Computed properties of Pt2Ge3 (P-3m1)

This crystal was derived from Ni2Ge3 (P-3m1; itself made from Ni2In3 by substitution) by replacing Ni by Pt.

How was it computed?
We optimised the atoms and lattice with plane-wave PBE in VASP, keeping the symmetry.

Computing times, on virtual CPUs of a shared server
Method | k-points | One run
PBE (VASP) | 12×12×7 | not given
r2SCAN (GPAW) | 12×12×7 | 3.1 min on 6 CPUs
One run is the wall time to compute the 5-atom cell from scratch, at fixed geometry with those k-points, plus any analysis of its bands, orbitals and charges, which differs between methods.

A machine-learned potential finds that this structure, once disturbed, distorts and gains at least 76 meV per atom. The plasma energy is the unscreened one, from the bands' slopes on the Fermi surface, which was sampled on a fine grid of its own, and not on the k-mesh. It is not the plasmon's energy, which is shifted by transitions between bands. Among metals that have been measured, Drude fits to optical data mostly come within 10% of such values for simple and noble metals. They are up to about 40% lower for transition metals and their compounds, and lower still for strongly correlated ones. The mean over directions is a root mean square. Spin-orbit coupling can matter with Pt: in tests on metals with 5d elements, it lowered the plasma energy by 5% typically and 17% at most. The product ρλ of resistivity and mean free path follows from the Fermi surface alone, which was sampled on a fine grid of its own, and not on the k-mesh. It assumes one mean free path λ for all electrons, and gives neither ρ nor λ by itself. The smaller it is, the less resistivity a thin film's or wire's surfaces add. As a guide to real films it is rough: among metals that have been measured, fits to resistivity against thickness match it for some, and are larger for most, at times tenfold. The mean over directions is a harmonic one, and can be far from the value in any one direction: here the values in the basal plane and along c differ by a factor of up to 1.6. Spin-orbit coupling can matter with Pt: in tests on W and Pt, it raised ρλ by 10 to 25%.

Where are the atoms?
The crystal is trigonal (P-3m1). Its primitive cell in POSCAR format:
Pt2Ge3
1.0
4.1732 0 0
-2.0866 3.6141 0
0 0 6.0947
Pt Ge
2 3
Direct
0.6667 0.3333 0.7872
0.3333 0.6667 0.2128
0.6667 0.3333 0.3526
0.3333 0.6667 0.6474
0 0 0

What does the calculation predict?
Formation energy (eV/atom): PBE gives −0.235
Volume per atom (Å³): PBE gives 18.39
Drude plasma energy (mean over directions), in eV: PBE gives 6.83
Resistivity times mean free path, ρλ (mean over directions), in 10⁻¹⁶ Ω m²: PBE gives 9.10

It has no band gap in PBE. The machine-learned potential PET-OMat-S has no result, as it relaxes the crystal to another structure.